Relaxed structures: Mo3Si4

One point defect at a time was put into Mo3Si4: Mo vacancy (10-fold site); Mo vacancy (14-fold site); Si-on-Mo antisite (14-fold site). The perfect cell has 35 atoms. Its lattice was held, and the atoms relaxed.

A neutral Mo vacancy (10-fold site) in Mo3Si4 (I4/mmm), 35-atom cell, relaxed in r2SCAN:
{"group": "I4/m", "cell": {"a": 7.12, "c": 18.897}, "sites": [["Mo", "4e", 0, 0, 0.2924], ["Mo", "8h", 0.1016, 0.2991, 0.5], ["Mo", "16i", 0.0993, 0.2994, 0.2055], ["Si", "4e", 0, 0, 0.1445], ["Si", "4e", 0, 0, 0.4306], ["Si", "16i", 0.0963, 0.2917, 0.0672], ["Si", "16i", 0.0983, 0.3003, 0.3597]]}

A neutral Mo vacancy (10-fold site) in Mo3Si4 (I4/mmm), 35-atom cell, relaxed in PBEsol:
{"group": "I4/m", "cell": {"a": 7.089, "c": 18.893}, "sites": [["Mo", "4e", 0, 0, 0.2923], ["Mo", "8h", 0.1011, 0.2991, 0.5], ["Mo", "16i", 0.0993, 0.2995, 0.2056], ["Si", "4e", 0, 0, 0.1449], ["Si", "4e", 0, 0, 0.4306], ["Si", "16i", 0.096, 0.2905, 0.0671], ["Si", "16i", 0.0979, 0.3003, 0.3594]]}

A neutral Mo vacancy (14-fold site) in Mo3Si4 (I4/mmm), 35-atom cell, relaxed in r2SCAN:
{"group": "I4", "cell": {"a": 7.12, "c": 18.897}, "sites": [["Mo", "2a", 0, 0, 0.5066], ["Mo", "2a", 0, 0, 0.8008], ["Mo", "8c", 0.0979, 0.2985, 0.5929], ["Mo", "8c", 0.0993, 0.2993, 0.2999], ["Mo", "8c", 0.1025, 0.2992, 0.008], ["Si", "2a", 0, 0, 0.2321], ["Si", "2a", 0, 0, 0.369], ["Si", "2a", 0, 0, 0.6607], ["Si", "2a", 0, 0, 0.9427], ["Si", "8c", 0.0938, 0.2835, 0.1561], ["Si", "8c", 0.0964, 0.3025, 0.4418], ["Si", "8c", 0.0971, 0.3012, 0.7301], ["Si", "8c", 0.0999, 0.2983, 0.8697]]}

A neutral Mo vacancy (14-fold site) in Mo3Si4 (I4/mmm), 35-atom cell, relaxed in PBEsol:
{"group": "I4", "cell": {"a": 7.089, "c": 18.893}, "sites": [["Mo", "2a", 0, 0, 0.5067], ["Mo", "2a", 0, 0, 0.8009], ["Mo", "8c", 0.0969, 0.2982, 0.5929], ["Mo", "8c", 0.0993, 0.2992, 0.3], ["Mo", "8c", 0.1025, 0.299, 0.0082], ["Si", "2a", 0, 0, 0.2321], ["Si", "2a", 0, 0, 0.3692], ["Si", "2a", 0, 0, 0.6606], ["Si", "2a", 0, 0, 0.9429], ["Si", "8c", 0.0936, 0.2823, 0.1554], ["Si", "8c", 0.0968, 0.3014, 0.7299], ["Si", "8c", 0.0968, 0.3027, 0.4422], ["Si", "8c", 0.1, 0.2983, 0.8698]]}

A neutral Si-on-Mo antisite (14-fold site) in Mo3Si4 (I4/mmm), 35-atom cell, relaxed in r2SCAN:
{"group": "I4", "cell": {"a": 7.12, "c": 18.897}, "sites": [["Mo", "2a", 0, 0, 0.5052], ["Mo", "2a", 0, 0, 0.8005], ["Mo", "8c", 0.0994, 0.2988, 0.2995], ["Mo", "8c", 0.0994, 0.2973, 0.5951], ["Mo", "8c", 0.0997, 0.2977, 0.0063], ["Si", "2a", 0, 0, 0.0817], ["Si", "2a", 0, 0, 0.2314], ["Si", "2a", 0, 0, 0.369], ["Si", "2a", 0, 0, 0.6609], ["Si", "2a", 0, 0, 0.939], ["Si", "8c", 0.0963, 0.3012, 0.4424], ["Si", "8c", 0.0996, 0.3004, 0.869], ["Si", "8c", 0.1003, 0.3049, 0.1594], ["Si", "8c", 0.1008, 0.2997, 0.7313]]}

A neutral Si-on-Mo antisite (14-fold site) in Mo3Si4 (I4/mmm), 35-atom cell, relaxed in PBEsol:
{"group": "I4", "cell": {"a": 7.089, "c": 18.893}, "sites": [["Mo", "2a", 0, 0, 0.5054], ["Mo", "2a", 0, 0, 0.8008], ["Mo", "8c", 0.0984, 0.2966, 0.5951], ["Mo", "8c", 0.0995, 0.2988, 0.2996], ["Mo", "8c", 0.0999, 0.2981, 0.0065], ["Si", "2a", 0, 0, 0.0802], ["Si", "2a", 0, 0, 0.2311], ["Si", "2a", 0, 0, 0.3692], ["Si", "2a", 0, 0, 0.6609], ["Si", "2a", 0, 0, 0.9389], ["Si", "8c", 0.0968, 0.3012, 0.4427], ["Si", "8c", 0.0996, 0.3032, 0.159], ["Si", "8c", 0.0997, 0.3007, 0.8692], ["Si", "8c", 0.1004, 0.2998, 0.7313]]}
